Relaxed structures: ZrSnS4

Films of ZrSnS4 with (110) faces were cut to different thicknesses. Each has the bulk's composition, and bare surfaces. Indices refer to the conventional cell of the ordered crystal (Imma). On the cubic axes of the simpler crystal in which Zr and Sn aren't told apart, (110) is of the type {100}. The in-plane lattice was held at the bulk's, and all atoms relaxed.

The (110) surface of ZrSnS4 (Imma), 5.1 Å film, relaxed in PBEsol (VASP):
12
Lattice="7.3395 -0.0005 0 -0.1232 7.3385 0 0 0 15.6276" pbc="T T F"
S 5.686 5.771 6.056
S 1.786 1.582 6.361
S 2.054 5.465 6.449
S 5.261 1.949 6.63
Sn 7.033 0.313 6.804
Zr 3.778 7.216 6.807
Sn 1.505 2.155 8.824
Zr 1.888 5.294 8.82
S 7.178 3.899 8.998
S 3.609 7.047 9.178
S 0.27 0.041 9.266
S 3.364 3.41 9.571

The (110) surface of ZrSnS4 (Imma), 7.7 Å film, relaxed in PBEsol (VASP):
18
Lattice="7.3395 -0.0005 0 -0.1232 7.3385 0 0 0 18.2011" pbc="T T F"
S 5.629 5.874 6.114
S 5.067 2.006 6.393
S 1.755 1.691 6.462
S 1.887 5.554 6.62
Zr 3.641 7.219 6.745
Sn 6.93 0.516 6.778
S 3.603 3.626 9.021
S 7.275 3.706 9.006
Sn 1.815 1.846 9.101
Zr 1.754 5.515 9.101
S 0.027 0.065 9.181
S 3.572 7.324 9.195
Sn 4.04 3.175 11.423
Zr 7.206 3.811 11.456
S 1.621 5.476 11.581
S 1.876 2.001 11.739
S 5.904 1.685 11.808
S 5.218 5.156 12.087

The (110) surface of ZrSnS4 (Imma), 10.3 Å film, relaxed in PBEsol (VASP):
24
Lattice="7.3395 -0.0005 0 -0.1232 7.3385 0 0 0 20.7746" pbc="T T F"
S 5.681 5.9 6.061
S 1.767 1.64 6.47
S 5.066 2.01 6.494
S 1.946 5.453 6.524
Zr 3.661 7.189 6.716
Sn 6.927 0.521 6.856
Zr 1.714 5.337 8.937
Sn 1.941 1.786 9.111
S 3.681 3.618 9.12
S 3.589 7.193 9.134
S 0.007 3.557 9.192
S 0.004 7.313 9.218
S 5.646 1.821 11.641
S 5.466 5.404 11.556
S 1.882 5.464 11.583
S 1.883 1.789 11.654
Sn 3.685 3.56 11.664
Zr 0.131 3.727 11.837
Sn 4.91 5.934 13.918
Zr 5.651 1.749 14.059
S 3.513 0.432 14.281
S 0.018 3.493 14.25
S 3.828 3.736 14.304
S 6.85 7.089 14.714
